Relaxed structures: In3Al4N7

One point defect at a time was put into In3Al4N7: N vacancy (next to 3 Al and 1 In); Al interstitial. The perfect cell has 28 atoms. Its lattice was held, and the atoms relaxed.

A neutral N vacancy (next to 3 Al and 1 In) in In3Al4N7 (Imm2), 28-atom cell, spin-polarized, relaxed in r2SCAN:
27
Lattice="-3.2578 0 4.5444 -3.2578 0 -4.5444 1.6289 -11.7319 2.2722" pbc="T T T"
N -3.259 -6.605 -1.193
N -3.258 -0.06 -0.971
In -3.256 -2.077 -0.2
Al 0.001 -8.152 0.006
Al -3.259 -8.149 0.013
Al -3.26 -5.141 0.013
N -4.887 -8.028 1.035
N -1.629 -8.039 1.034
N -4.894 -5.067 1.088
N -1.624 -5.071 1.087
N -4.844 -1.965 1.299
N -1.669 -1.965 1.302
In -1.63 -9.869 2.239
Al -4.763 -3.546 2.214
Al -1.753 -3.549 2.213
In -4.88 -0.002 2.223
In -4.885 -9.824 2.262
Al -4.882 -6.607 2.268
Al -1.634 -6.615 2.266
N -3.258 -3.673 3.33
N -3.258 -6.636 3.354
N -3.251 -9.763 3.615
N -0.007 -9.751 3.611
In -0.005 -11.729 4.493
Al -3.258 -5.124 4.526
In -3.258 -1.858 4.54
N -1.628 -11.715 5.848

A neutral N vacancy (next to 3 Al and 1 In) in In3Al4N7 (Imm2), 28-atom cell, spin-polarized, relaxed in PBEsol:
27
Lattice="-3.2581 0 4.5533 -3.2581 0 -4.5533 1.6291 -11.704 2.2766" pbc="T T T"
N -3.259 -6.586 -1.195
N -3.259 -0.066 -0.977
In -3.257 -2.073 -0.192
Al -3.259 -8.132 0.014
Al 0.001 -8.139 0.007
Al -3.259 -5.119 0.018
N -4.888 -8.015 1.037
N -1.629 -8.028 1.037
N -4.896 -5.055 1.09
N -1.621 -5.06 1.09
N -4.846 -1.949 1.296
N -1.67 -1.949 1.298
In -1.63 -9.852 2.244
Al -4.771 -3.532 2.222
Al -1.746 -3.535 2.221
In -4.882 -0.002 2.229
In -4.885 -9.804 2.266
Al -4.883 -6.592 2.276
Al -1.634 -6.601 2.274
N -3.258 -3.657 3.339
N -3.258 -6.623 3.36
N -3.251 -9.75 3.615
N -0.007 -9.734 3.61
In -0.005 -11.699 4.503
Al -3.258 -5.112 4.54
In -3.258 -1.849 4.55
N -1.628 -11.686 5.852

A neutral Al interstitial in In3Al4N7 (Imm2), 28-atom cell, relaxed in r2SCAN:
29
Lattice="-3.2578 0 4.5444 -3.2578 0 -4.5444 1.6289 -11.7319 2.2722" pbc="T T T"
Al -1.718 -3.777 -2.287
In -1.88 -0.497 -2.119
In -4.869 -0.339 -2.14
In -1.566 -10.555 -1.537
N -3.284 -6.633 -1.312
N -3.33 -3.772 -1.263
N -3.395 -0.119 -0.591
Al -3.228 -8.014 -0.096
Al -3.315 -5.174 -0.063
Al -0.06 -5.129 -0.084
In -0.099 -1.993 -0.095
In -3.34 -2.111 0.103
N -1.636 -7.984 0.91
N -4.957 -5.192 0.985
N -1.676 -5.125 0.998
N -5.032 -2.244 1.289
N -1.663 -2.127 1.339
In -1.582 -9.8 1.981
Al -4.93 -6.692 2.14
Al -1.667 -6.597 2.188
Al -1.682 -3.703 2.266
N -3.316 -6.565 3.204
N -3.329 -3.769 3.221
N -3.086 -9.486 3.503
N -0.173 -9.675 3.653
Al -3.329 -7.93 4.412
Al -1.718 -9.792 4.692
N -1.661 -8.095 5.449
N -1.778 -11.356 5.573

A neutral Al interstitial in In3Al4N7 (Imm2), 28-atom cell, relaxed in PBEsol:
29
Lattice="-3.2581 0 4.5533 -3.2581 0 -4.5533 1.6291 -11.704 2.2766" pbc="T T T"
Al -1.726 -3.766 -2.296
In -1.956 -0.469 -2.209
In -1.522 -10.435 -1.585
N -3.294 -6.661 -1.287
N -3.338 -3.776 -1.271
N -3.438 -0.128 -0.631
Al -3.32 -5.178 -0.053
Al -0.06 -5.074 -0.082
Al -3.238 -8.039 -0.038
In -3.352 -2.104 0.082
N -1.619 -7.963 0.924
N -4.921 -8.123 0.968
N -4.964 -5.195 0.996
N -1.676 -5.096 0.998
N -5.048 -2.245 1.266
N -1.642 -2.086 1.276
In -1.491 -9.79 1.997
Al -4.937 -6.686 2.178
Al -1.664 -6.575 2.203
Al -1.674 -3.659 2.245
In -1.61 -0.292 2.343
N -3.313 -6.514 3.221
N -3.326 -3.693 3.216
N -3.029 -9.415 3.478
N -0.17 -9.75 3.769
Al -3.303 -7.886 4.443
In -3.337 -1.917 4.415
Al -1.777 -9.847 4.758
N -1.82 -11.493 5.622
